Relaxed structures: ZnTe

One point defect at a time was put into strained ZnTe: Zn-on-Te antisite; Te interstitial. The perfect cell has 32 atoms. Its lattice was held, and the atoms relaxed.

ZnTe (I-4m2), under +1.2% of biaxial strain in the (001) plane, relaxed in PBE (GPAW):
{"group": "I-4m2", "cell": {"a": 4.423, "c": 6.065}, "sites": [["Te", "2c", 0, 0.5, 0.25], ["Zn", "2b", 0, 0, 0.5]]}

A neutral Zn-on-Te antisite in ZnTe (I-4m2), under +1.2% of biaxial strain in the (001) plane, 32-atom cell, spin-polarized, relaxed in PBE (GPAW):
{"group": "I-42m", "cell": {"a": 12.509, "c": 12.129}, "sites": [["Te", "2b", 0, 0, 0.5], ["Te", "4c", 0, 0.5, 0], ["Te", "8i", 0.2447, 0.2447, 0.4974], ["Te", "16j", 0.0003, 0.2476, 0.2444], ["Zn", "2a", 0, 0, 0], ["Zn", "8i", 0.1229, 0.1229, 0.6288], ["Zn", "8i", 0.127, 0.127, 0.1107], ["Zn", "16j", 0.1231, 0.3732, 0.3731]]}

A neutral Te interstitial in ZnTe (I-4m2), under +1.2% of biaxial strain in the (001) plane, 32-atom cell, relaxed in PBE (GPAW):
{"group": "C2", "cell": {"a": 17.424, "b": 12.509, "c": 12.129, "beta": 134.12}, "sites": [["Te", "2a", 0, 0.0001, 0], ["Te", "2a", 0, 0.4929, 0], ["Te", "2b", 0, 0.9996, 0.5], ["Te", "4c", 0.0016, 0.7483, 0.748], ["Te", "4c", 0.0054, 0.2554, 0.7498], ["Te", "4c", 0.0946, 0.4637, 0.5395], ["Te", "4c", 0.2326, 0.7355, 0.2337], ["Te", "4c", 0.2347, 0.0022, 0.4947], ["Te", "4c", 0.2399, 0.2573, 0.2377], ["Te", "4c", 0.2432, 0.0019, 0.9901], ["Zn", "4c", 0.1165, 0.6142, 0.9877], ["Zn", "4c", 0.1179, 0.132, 0.5003], ["Zn", "4c", 0.1195, 0.1266, 0.9927], ["Zn", "4c", 0.1198, 0.8736, 0.2466], ["Zn", "4c", 0.1246, 0.379, 0.2556], ["Zn", "4c", 0.1249, 0.8756, 0.7459], ["Zn", "4c", 0.1483, 0.6459, 0.5115], ["Zn", "4c", 0.1559, 0.3643, 0.7843]]}
